ZrWMo2Si4 (Pmm2)

ZrWMo2Si4 was derived from ZrTiV2Si4 (Pmm2; itself made from TiSi by substitution) by replacing V by Mo, then replacing Ti by W.

How was it computed?
We optimised the atoms and lattice with plane-wave r2SCAN in our DFT code, keeping the symmetry. For comparison we relaxed it with PBE (our DFT code) and the machine-learned potential PET-OMat-S.

Computing times, on virtual CPUs of a shared Intel Xeon (Granite Rapids) server
Method | k-points | One run
r2SCAN (our DFT code) | 11×5×8 | 2.2 min on 2 CPUs
r2SCAN (VASP) | 11×5×8 | not given
PBE (our DFT code) | 11×5×8 | 1.7 min on 1 CPU
r2SCAN+rVV10 (VASP) | 11×5×8 | not given
PET-OMat-S | n/a | under 1 s on 1 CPU
One run is the wall time to compute the 8-atom cell from scratch, at fixed geometry with those k-points, plus any analysis of its bands, orbitals and charges, which differs between methods.

The density of states is a broadened average over interpolated bands, and can be 20% or more from the value at the Fermi level itself.

What does the calculation predict?
Property | Method and value
Formation energy (eV/atom) | r2SCAN gives −0.182, PBE gives −0.225, PET-OMat-S gives −0.238
Volume per atom (Å³) | r2SCAN gives 15.68, PBE gives 15.71, PET-OMat-S gives 15.89
Bulk modulus (GPa) | PET-OMat-S gives 169
Density of states at E_F (states/eV per atom) | r2SCAN gives 0.45, PBE gives 0.47

It has no band gap in r2SCAN, and the states at the Fermi level are mainly Mo d and W d.

What is known of its stability?
At 0 K, PET-OMat-S finds no imaginary vibration in a supercell of 64 atoms.

Where are the atoms?
data_ZrWMo2Si4
_symmetry_space_group_name_H-M 'Pmm2'
_symmetry_Int_Tables_number 25
_cell_length_a 3.177
_cell_length_b 7.444
_cell_length_c 5.305
_cell_angle_alpha 90
_cell_angle_beta 90
_cell_angle_gamma 90
loop_
_atom_site_label
_atom_site_fract_x
_atom_site_fract_y
_atom_site_fract_z
Si1 0 0.2532 0.6195
Si2 0.5 0.2695 0.139
W1 0.5 0.5 0.4743
Mo1 0 0.5 0.9679
Mo2 0.5 0 0.471
Zr1 0 0 0.9756